Monoclinic Au3Pd3Sn2 from first principles

Au3Pd3Sn2 was modelled from Au3Cu3Sn2 (Pm; itself made from Cu3Sn by substitution) by replacing Cu by Pd.

How was it computed?
We optimised the atoms and lattice with plane-wave PBE in VASP, keeping the symmetry. For comparison we relaxed it with the machine-learned potential PET-OMat-S.

Computing times, on virtual CPUs of a shared server
Method | k-points | One run
PBE (VASP) | 7×9×7 | 3.7 min on 2 CPUs
TPSS (VASP) | 7×9×7 | 7.2 min on 8 CPUs
PET-OMat-S | n/a | under 1 s on 1 CPU
One run is the wall time to compute the 8-atom cell from scratch, at fixed geometry with those k-points, plus any analysis of its bands, orbitals and charges, which differs between methods.

The cell's proportions changed by 30% as it relaxed. The density of states is a broadened average over interpolated bands, and can be 20% or more from the value at the Fermi level itself.

Where are the atoms?
data_Au3Pd3Sn2
_symmetry_space_group_name_H-M 'Pm'
_symmetry_Int_Tables_number 6
_cell_length_a 5.684
_cell_length_b 4.415
_cell_length_c 5.845
_cell_angle_alpha 90
_cell_angle_beta 101.13
_cell_angle_gamma 90
loop_
_atom_site_label
_atom_site_fract_x
_atom_site_fract_y
_atom_site_fract_z
Pd1 0.8253 0.5 0.5875
Pd2 0.1496 0 0.4025
Pd3 0.3945 0.5 0.1865
Sn1 0.3224 0.5 0.6623
Sn2 0.6559 0 0.327
Au1 0.6275 0 0.8278
Au2 0.8912 0.5 0.1012
Au3 0.1337 0 0.9053

What is known of its stability?
At 0 K, PET-OMat-S finds no imaginary vibration in a supercell of 64 atoms.

What does the calculation predict?
Method | Formation energy (eV/atom) | Volume per atom (Å³) | Bulk modulus (GPa) | Density of states at E_F (states/eV per atom)
PBE | −0.277 | 17.99 | n/a | 0.42
PET-OMat-S | −0.293 | 18.05 | 119 | n/a

It has no band gap in PBE.